Crystal record: Ge2O3 (Cmcm)

Ge2O3 was modelled from Pb2O3 (P21/m) by replacing Pb by Ge.

Method
VASP relaxed the cell in rev-vdW-DF2, with PBE PAW potentials (O, Ge_d), a 520 eV cutoff, Gaussian smearing of 0.02 eV. That geometry also served for the hybrid HSE06@PBE (GPAW) and r2SCAN+rVV10 (VASP).

Computing times, on virtual CPUs of a shared server
Method | k-points | One run
rev-vdW-DF2 (VASP) | 8×4×8 | not given
r2SCAN+rVV10 (VASP) | 8×4×8 | not given
HSE06@PBE (GPAW) | 5×2×5 | 6.8 min on 2 CPUs
One run is the wall time to compute the 10-atom cell from scratch, at fixed geometry with those k-points, plus any analysis of its bands, orbitals and charges, which differs between methods.

The HSE06@PBE k-mesh misses a band edge, which was reached by a step of 0.41 eV along the rev-vdW-DF2 bands.

Structure
The crystal is orthorhombic (Cmcm). Its primitive cell in POSCAR format:
Ge2O3
1.0
-2.883 0 0
0 0 -7.5999
1.4415 -5.3549 0
O Ge
6 4
Direct
0.0549 0.75 0.1098
0.9451 0.25 0.8902
0.3839 0.5237 0.7678
0.6161 0.0237 0.2322
0.6161 0.4763 0.2322
0.3839 0.9763 0.7678
0 0.5 0
0 0 0
0.6953 0.75 0.3906
0.3047 0.25 0.6094

Properties
Property | Method and value
Band gap (eV) | rev-vdW-DF2 gives 2.29, HSE06@PBE gives 3.40, r2SCAN+rVV10 gives 2.51
Formation energy (eV/atom) | rev-vdW-DF2 gives −1.483
Volume per atom (Å³) | rev-vdW-DF2 gives 11.73
Bulk modulus (GPa) | rev-vdW-DF2 gives 62

In rev-vdW-DF2 the gap is indirect; the valence edge is mainly O p and Ge s; the conduction edge is mainly Ge p and O p. Local-orbital LDA in the program SIESTA disagrees on the bulk modulus, giving 88 GPa.

Stability
At 0 K, rev-vdW-DF2 finds it unstable, with imaginary vibration at the zone centre (down to 45i cm⁻¹), though local-orbital LDA in the program SIESTA finds no imaginary vibration at the zone centre.